Crystal record: Tl2Li2SnS4 (Ibam)

Tl2Li2SnS4 was modelled from Tl2Cu2SnS4 (Ibam) by replacing Cu by Li.

How was it computed?
We optimised the atoms and lattice with plane-wave PBEsol in VASP, keeping the symmetry. For comparison we relaxed it with the machine-learned potential MACE-MPA-0.

Computing times, on virtual CPUs of a shared server
Method | k-points | One run
PBEsol (VASP) | 4×4×4 | 2.9 min on 8 CPUs
MACE-MPA-0 | n/a | under 1 s on 1 CPU
One run is the wall time to compute the 18-atom cell from scratch, at fixed geometry with those k-points, plus any analysis of its bands, orbitals and charges, which differs between methods.

Spin-orbit coupling is left out of the properties listed below, though the crystal holds Tl. The formation energy's elemental references include the S8 molecule.

Where are the atoms?
The crystal is orthorhombic (Ibam). Its primitive cell in POSCAR format:
Tl2Li2SnS4
1.0
6.6534 -5.4968 -2.8583
6.6534 5.4968 2.8583
-6.6534 -5.4968 2.8583
S Li Sn Tl
8 4 2 4
Direct
0.4918 0.6462 0.416
0.0082 0.4241 0.1543
0.2698 0.8538 0.8457
0.2302 0.0759 0.584
0.7302 0.1462 0.1543
0.9918 0.5759 0.8457
0.5082 0.3538 0.584
0.7698 0.9241 0.416
0.9688 0.75 0.2188
0.4688 0.25 0.2188
0.0312 0.25 0.7812
0.5312 0.75 0.7812
0.75 0.25 0.5
0.25 0.75 0.5
0.3858 0.7477 0.1335
0.1142 0.2477 0.362
0.6142 0.2523 0.8665
0.8858 0.7523 0.638

What is known of its stability?
At 0 K, MACE-MPA-0 finds no imaginary vibration at the zone centre.

What does the calculation predict?
Band gap (eV): PBEsol gives 1.71
Formation energy (eV/atom): PBEsol gives −0.714, MACE-MPA-0 gives −0.729
Volume per atom (Å³): PBEsol gives 23.23, MACE-MPA-0 gives 25.26
Bulk modulus (GPa): MACE-MPA-0 gives 22
Harmonic-mean electron mass (m_e): PBEsol gives 0.475

In PBEsol the gap is indirect; the valence edge is mainly S p; the conduction edge is mainly Sn s, S p and Tl p.